Relaxed structures: Ba2LaRuO6

The amount of Ir in Ba2LaRuO6 was varied, by putting it in place of one Ru atom in cells of 70 and 40 atoms. In each cell the atoms and the lattice relaxed.

Ir substituting for Ru in Ba2LaRuO6 (R-3), 14.3% Ir, spin-polarized, relaxed in PBEsol (Quantum ESPRESSO) (doubtful):
{"group": "R-3", "cell": {"a": 16.018, "c": 14.563}, "sites": [["Ba", "6c", 0, 0, 0.2507], ["Ba", "18f", 0.0477, 0.2385, 0.4142], ["Ba", "18f", 0.0478, 0.2381, 0.9192], ["Ir", "3b", 0, 0, 0.5], ["La", "3a", 0, 0, 0], ["La", "18f", 0.0478, 0.2385, 0.6668], ["O", "18f", 0.0036, 0.522, 0.2436], ["O", "18f", 0.0038, 0.1023, 0.5768], ["O", "18f", 0.0055, 0.6228, 0.0897], ["O", "18f", 0.0424, 0.6156, 0.5773], ["O", "18f", 0.0462, 0.1373, 0.0899], ["O", "18f", 0.0532, 0.8609, 0.7564], ["O", "18f", 0.09, 0.8538, 0.2444], ["Ru", "18f", 0.0477, 0.2381, 0.1669]]}

Ir substituting for Ru in Ba2LaRuO6 (R-3), 25% Ir, spin-polarized, relaxed in PBEsol (Quantum ESPRESSO):
{"group": "R-3", "cell": {"a": 12.114, "c": 14.564}, "sites": [["Ba", "6c", 0, 0, 0.2506], ["Ba", "18f", 0.001, 0.5009, 0.7472], ["Ir", "3b", 0, 0, 0.5], ["La", "3a", 0, 0, 0], ["La", "9e", 0, 0.5, 0], ["O", "18f", 0.016, 0.2357, 0.757], ["O", "18f", 0.0174, 0.7365, 0.7555], ["O", "18f", 0.0541, 0.1511, 0.4231], ["O", "18f", 0.0684, 0.8854, 0.9103], ["Ru", "9d", 0, 0.5, 0.5]]}
